Relaxed structures: In2O3

In In2O3, a fraction x of the In atoms was replaced by Al. Every composition used one cell of 10 atoms with 4 of these sites, and the atoms and the lattice relaxed.

In2O3 (R-3c), relaxed in LDA (VASP):
{"group": "R-3c", "cell": {"a": 5.472, "c": 14.395}, "sites": [["In", "12c", 0, 0, 0.1423], ["O", "18e", 0, 0.2955, 0.75]]}

AlIn3O6 (R3), relaxed in LDA (VASP):
{"group": "R3", "cell": {"a": 5.294, "c": 13.928}, "sites": [["Al", "3a", 0, 0, 0.3492], ["In", "3a", 0, 0, 0.135], ["In", "3a", 0, 0, 0.641], ["In", "3a", 0, 0, 0.8573], ["O", "9b", 0.001, 0.3746, 0.0823], ["O", "9b", 0.0595, 0.6792, 0.9236]]}

AlInO3 (R3c), relaxed in LDA (VASP):
{"group": "R3c", "cell": {"a": 5.11, "c": 13.207}, "sites": [["Al", "6a", 0, 0, 0.1493], ["In", "6a", 0, 0, 0.3707], ["O", "18b", 0.011, 0.4009, 0.91]]}

Al3InO6 (R3), relaxed in LDA (VASP):
{"group": "R3", "cell": {"a": 4.927, "c": 13.209}, "sites": [["Al", "3a", 0, 0, 0.1531], ["Al", "3a", 0, 0, 0.6452], ["Al", "3a", 0, 0, 0.8511], ["In", "3a", 0, 0, 0.3675], ["O", "9b", 0.01, 0.3547, 0.9104], ["O", "9b", 0.0242, 0.6186, 0.4173]]}

Al2O3 (R-3c), relaxed in LDA (VASP):
{"group": "R-3c", "cell": {"a": 4.74, "c": 12.915}, "sites": [["Al", "12c", 0, 0, 0.148], ["O", "18e", 0, 0.3057, 0.25]]}
